Relaxed structures: CuInSnSe4

In CuInSnSe4, a fraction x of the Cu atoms was replaced by Ag. Every composition used one cell of 14 atoms with 2 of these sites, and the atoms and the lattice relaxed.

CuInSnSe4 (Imma), relaxed in HSE06 (VASP):
{"group": "Imma", "cell": {"a": 7.822, "b": 7.852, "c": 11.048}, "sites": [["Cu", "4e", 0, 0.25, 0.3646], ["In", "4d", 0.25, 0.25, 0.75], ["Se", "8h", 0, 0.0086, 0.7579], ["Se", "8i", 0.2424, 0.25, 0], ["Sn", "4a", 0, 0, 0]]}

CuAgIn2Sn2Se8 (Imm2), relaxed in PBEsol (GPAW):
{"group": "Imm2", "cell": {"a": 7.856, "b": 7.893, "c": 11.12}, "sites": [["Ag", "2a", 0, 0, 0.6338], ["Cu", "2b", 0, 0.5, 0.3674], ["In", "4c", 0.2479, 0, 0.2493], ["Se", "4c", 0.2376, 0.5, 0.9961], ["Se", "4c", 0.2467, 0, 0.9991], ["Se", "4d", 0, 0.2443, 0.2448], ["Se", "4d", 0, 0.2665, 0.7599], ["Sn", "4d", 0, 0.25, 0.0002]]}

CuAgIn2Sn2Se8 (Imm2), relaxed in r2SCAN (VASP):
{"group": "Imm2", "cell": {"a": 7.922, "b": 7.953, "c": 11.201}, "sites": [["Ag", "2a", 0, 0, 0.6336], ["Cu", "2b", 0, 0.5, 0.3664], ["In", "4c", 0.2485, 0, 0.2495], ["Se", "4c", 0.2356, 0.5, 0.996], ["Se", "4c", 0.2447, 0, 0.9994], ["Se", "4d", 0, 0.2433, 0.2439], ["Se", "4d", 0, 0.267, 0.761], ["Sn", "4d", 0, 0.2502, 0.0002]]}

AgInSnSe4 (Imma), relaxed in PBEsol (GPAW):
{"group": "Imma", "cell": {"a": 7.953, "b": 7.979, "c": 11.25}, "sites": [["Ag", "4e", 0, 0.25, 0.3669], ["In", "4d", 0.25, 0.25, 0.75], ["Se", "8h", 0, 0.0162, 0.7606], ["Se", "8i", 0.2364, 0.25, 0.9961], ["Sn", "4a", 0, 0, 0]]}

AgInSnSe4 (Imma), relaxed in r2SCAN (VASP):
{"group": "Imma", "cell": {"a": 8.025, "b": 8.043, "c": 11.345}, "sites": [["Ag", "4e", 0, 0.25, 0.3669], ["In", "4d", 0.25, 0.25, 0.75], ["Se", "8h", 0, 0.0171, 0.7619], ["Se", "8i", 0.2342, 0.25, 0.9958], ["Sn", "4a", 0, 0, 0]]}
